Crystal record: Ba2SrO3 (Immm)

The starting structure is a calculated one from the Alexandria database (agm003410589).

Structure relaxed by HSE06 in the program VASP. Also run on that structure: mBJ (VASP). Relaxed separately: r2SCAN (VASP) and the machine-learned potential SevenNet-0.

Computing times, on virtual CPUs of a shared Intel Xeon server
Method | k-points | One run
HSE06 (VASP) | 5×5×5 | 22 min on 16 CPUs
r2SCAN (VASP) | 7×7×7 | 5.7 min on 1 CPU
mBJ (VASP) | 7×7×7 | 5.3 min on 1 CPU
mBEEF (VASP) | 7×7×7 | 3.3 min on 2 CPUs
DD-r2SCANH (VASP) | 4×4×4 | 4.3 min on 16 CPUs
SevenNet-0 | n/a | under 1 s on 1 CPU
One run is the wall time to compute the 6-atom cell from scratch, at fixed geometry with those k-points, plus any analysis of its bands, orbitals and charges, which differs between methods. One run of DD-r2SCANH (VASP) leaves out the run for its permittivity. Semilocal runs correct the energies, forces and stresses of HSE06 (VASP) for a coarse k-mesh, and a single run's time leaves them out.

The HSE06 k-mesh is coarse, which can put its gap about 0.05 eV off.

Property | Method and value
Band gap (eV) | HSE06 gives 3.55, r2SCAN gives 2.57, mBJ gives 3.65
Formation energy (eV/atom) | HSE06 gives −2.654, r2SCAN gives −2.857, SevenNet-0 gives −2.605
Volume per atom (Å³) | HSE06 gives 19.82, r2SCAN gives 19.91, SevenNet-0 gives 20.59
Bulk modulus (GPa) | SevenNet-0 gives 68
Harmonic-mean electron mass (m_e) | r2SCAN gives 0.509, mBJ gives 0.600
Shear modulus (GPa) | SevenNet-0 gives 34
Debye temperature from elasticity (K) | SevenNet-0 gives 299
Highest TO phonon at Γ (cm⁻¹) | SevenNet-0 gives 309

In HSE06 the gap is direct.

At 0 K, PBEsol in the program VASP finds no imaginary vibration at the zone centre.

{"space_group": "Immm (No. 71)", "abc_angstrom": [3.811, 5.411, 11.533], "angles": [90, 90, 90], "sites": [["O", "2d", 0, 0.5, 0], ["O", "4j", 0.5, 0, 0.1551], ["Sr", "2a", 0, 0, 0], ["Ba", "4i", 0, 0, 0.3348]]}

Ba has 6 O at 2.69 to 2.82 Å; Sr has 6 O at 2.61 to 2.71 Å.